Relaxed structures: FeBi2

In FeBi2, every Bi atom was replaced by P, As, Sb or Pb. Each began in the structure of FeBi2, and the atoms and the lattice relaxed within its symmetry.

FeBi2 (I4/mcm), spin-polarized, relaxed in LDA (VASP):
{"group": "I4/mcm", "cell": {"a": 6.797, "c": 5.589}, "sites": [["Bi", "8h", 0.1655, 0.3345, 0.5], ["Fe", "4a", 0, 0, 0.25]]}

FeBi2 (I4/mcm), spin-polarized, relaxed in r2SCAN (our DFT code):
{"group": "I4/mcm", "cell": {"a": 7.015, "c": 5.741}, "sites": [["Bi", "8h", 0.1622, 0.3378, 0.5], ["Fe", "4a", 0, 0, 0.25]]}

FeBi2 (I4/mcm), spin-polarized, relaxed in TM (VASP):
{"group": "I4/mcm", "cell": {"a": 6.887, "c": 5.637}, "sites": [["Bi", "8h", 0.1635, 0.3365, 0.5], ["Fe", "4a", 0, 0, 0.25]]}

FeBi2 (I4/mcm), spin-polarized, relaxed in HISS (our DFT code) (doubtful):
{"group": "I4/mcm", "cell": {"a": 7.119, "c": 5.819}, "sites": [["Bi", "8h", 0.1579, 0.3421, 0.5], ["Fe", "4a", 0, 0, 0.25]]}

FeBi2 (I4/mcm), spin-polarized, relaxed in HSE06 (our DFT code) (doubtful):
{"group": "I4/mcm", "cell": {"a": 7.131, "c": 5.739}, "sites": [["Bi", "8h", 0.1585, 0.3415, 0], ["Fe", "4a", 0, 0, 0.25]]}

FeP2 (I4/mcm), relaxed in PBEsol (our DFT code):
{"group": "I4/mcm", "cell": {"a": 5.236, "c": 5.061}, "sites": [["Fe", "4a", 0, 0, 0.25], ["P", "8h", 0.1532, 0.3468, 0.5]]}

FeP2 (I4/mcm), relaxed in r2SCAN (our DFT code):
{"group": "I4/mcm", "cell": {"a": 5.257, "c": 5.126}, "sites": [["Fe", "4a", 0, 0, 0.25], ["P", "8h", 0.1521, 0.3479, 0.5]]}

FeP2 (I4/mcm), relaxed in TM (VASP):
{"group": "I4/mcm", "cell": {"a": 5.228, "c": 5.054}, "sites": [["Fe", "4a", 0, 0, 0.25], ["P", "8h", 0.1522, 0.3478, 0.5]]}

FeP2 (I4/mcm), relaxed in HISS (our DFT code):
{"group": "I4/mcm", "cell": {"a": 5.141, "c": 5.025}, "sites": [["Fe", "4a", 0, 0, 0.25], ["P", "8h", 0.153, 0.347, 0.5]]}

FeP2 (I4/mcm), relaxed in HSE06 (our DFT code):
{"group": "I4/mcm", "cell": {"a": 5.195, "c": 5.043}, "sites": [["Fe", "4a", 0, 0, 0.25], ["P", "8h", 0.1529, 0.3471, 0.5]]}

FeP2 (I4/mcm), relaxed in LDA (CP2K):
{"group": "I4/mcm", "cell": {"a": 5.211, "c": 5.043}, "sites": [["Fe", "4a", 0, 0, 0.25], ["P", "8h", 0.1535, 0.3465, 0.5]]}

FeAs2 (I4/mcm), relaxed in PBEsol (our DFT code):
{"group": "I4/mcm", "cell": {"a": 5.631, "c": 5.3}, "sites": [["As", "8h", 0.1599, 0.3401, 0.5], ["Fe", "4a", 0, 0, 0.25]]}

FeAs2 (I4/mcm), relaxed in r2SCAN (our DFT code):
{"group": "I4/mcm", "cell": {"a": 5.653, "c": 5.369}, "sites": [["As", "8h", 0.1591, 0.3409, 0.5], ["Fe", "4a", 0, 0, 0.25]]}

FeAs2 (I4/mcm), relaxed in TM (VASP):
{"group": "I4/mcm", "cell": {"a": 5.62, "c": 5.279}, "sites": [["As", "8h", 0.1594, 0.3406, 0.5], ["Fe", "4a", 0, 0, 0.25]]}

FeAs2 (I4/mcm), relaxed in HISS (our DFT code):
{"group": "I4/mcm", "cell": {"a": 5.538, "c": 5.247}, "sites": [["As", "8h", 0.1593, 0.3407, 0.5], ["Fe", "4a", 0, 0, 0.25]]}

FeAs2 (I4/mcm), relaxed in HSE06 (our DFT code):
{"group": "I4/mcm", "cell": {"a": 5.592, "c": 5.279}, "sites": [["As", "8h", 0.1595, 0.3405, 0.5], ["Fe", "4a", 0, 0, 0.25]]}

FeAs2 (I4/mcm), relaxed in LDA (CP2K):
{"group": "I4/mcm", "cell": {"a": 5.597, "c": 5.261}, "sites": [["As", "8h", 0.1597, 0.3403, 0.5], ["Fe", "4a", 0, 0, 0.25]]}

FeSb2 (I4/mcm), spin-polarized, relaxed in PBEsol (our DFT code):
{"group": "I4/mcm", "cell": {"a": 6.446, "c": 5.527}, "sites": [["Fe", "4a", 0, 0, 0.25], ["Sb", "8h", 0.1629, 0.3371, 0.5]]}

FeSb2 (I4/mcm), spin-polarized, relaxed in TM (VASP):
{"group": "I4/mcm", "cell": {"a": 6.478, "c": 5.462}, "sites": [["Fe", "4a", 0, 0, 0.25], ["Sb", "8h", 0.1606, 0.3394, 0.5]]}

FeSb2 (I4/mcm), spin-polarized, relaxed in HSE06 (our DFT code) (doubtful):
{"group": "I4/mcm", "cell": {"a": 6.731, "c": 5.603}, "sites": [["Fe", "4a", 0, 0, 0.25], ["Sb", "8h", 0.1533, 0.3467, 0.5]]}

FeSb2 (I4/mcm), spin-polarized, relaxed in LDA (CP2K):
{"group": "I4/mcm", "cell": {"a": 6.485, "c": 5.483}, "sites": [["Fe", "4a", 0, 0, 0.25], ["Sb", "8h", 0.1618, 0.3382, 0.5]]}

FePb2 (I4/mcm), spin-polarized, relaxed in PBEsol (our DFT code):
{"group": "I4/mcm", "cell": {"a": 6.871, "c": 5.425}, "sites": [["Fe", "4a", 0, 0, 0.25], ["Pb", "8h", 0.1628, 0.3372, 0]]}

FePb2 (I4/mcm), spin-polarized, relaxed in LDA (VASP):
{"group": "I4/mcm", "cell": {"a": 6.713, "c": 5.401}, "sites": [["Fe", "4a", 0, 0, 0.25], ["Pb", "8h", 0.1636, 0.3364, 0]]}

FePb2 (I4/mcm), spin-polarized, relaxed in TM (VASP):
{"group": "I4/mcm", "cell": {"a": 6.871, "c": 5.434}, "sites": [["Fe", "4a", 0, 0, 0.25], ["Pb", "8h", 0.163, 0.337, 0]]}

FePb2 (I4/mcm), spin-polarized, relaxed in HISS (our DFT code) (doubtful):
{"group": "I4/mcm", "cell": {"a": 7.096, "c": 5.664}, "sites": [["Fe", "4a", 0, 0, 0.25], ["Pb", "8h", 0.1649, 0.3351, 0]]}

FePb2 (I4/mcm), spin-polarized, relaxed in HSE06 (our DFT code) (doubtful):
{"group": "I4/mcm", "cell": {"a": 7.123, "c": 5.584}, "sites": [["Fe", "4a", 0, 0, 0.25], ["Pb", "8h", 0.1639, 0.3361, 0]]}

FeSb2 (I4/mcm), held on the lattice of FeBi2, spin-polarized, relaxed in PBEsol (our DFT code):
{"group": "I4/mcm", "cell": {"a": 6.891, "c": 5.606}, "sites": [["Fe", "4a", 0, 0, 0.25], ["Sb", "8h", 0.1626, 0.3374, 0]]}

FeSb2 (I4/mcm), held on the lattice of FeBi2, spin-polarized, relaxed in r2SCAN (our DFT code):
{"group": "I4/mcm", "cell": {"a": 7.016, "c": 5.74}, "sites": [["Fe", "4a", 0, 0, 0.25], ["Sb", "8h", 0.1543, 0.3457, 0.5]]}

FeSb2 (I4/mcm), held on the lattice of FeBi2, spin-polarized, relaxed in TM (VASP):
{"group": "I4/mcm", "cell": {"a": 6.886, "c": 5.638}, "sites": [["Fe", "4a", 0, 0, 0.25], ["Sb", "8h", 0.1601, 0.3399, 0.5]]}

FeSb2 (I4/mcm), held on the lattice of FeBi2, spin-polarized, relaxed in HISS (our DFT code) (doubtful):
{"group": "I4/mcm", "cell": {"a": 7.069, "c": 5.796}, "sites": [["Fe", "4a", 0, 0, 0.25], ["Sb", "8h", 0.1471, 0.3529, 0.5]]}

FeSb2 (I4/mcm), held on the lattice of FeBi2, spin-polarized, relaxed in HSE06 (our DFT code) (doubtful):
{"group": "I4/mcm", "cell": {"a": 7.131, "c": 5.74}, "sites": [["Fe", "4a", 0, 0, 0.25], ["Sb", "8h", 0.1497, 0.3503, 0]]}

FeSb2 (I4/mcm), held on the lattice of FeBi2, spin-polarized, relaxed in LDA (CP2K):
{"group": "I4/mcm", "cell": {"a": 6.886, "c": 5.572}, "sites": [["Fe", "4a", 0, 0, 0.25], ["Sb", "8h", 0.1624, 0.3376, 0]]}
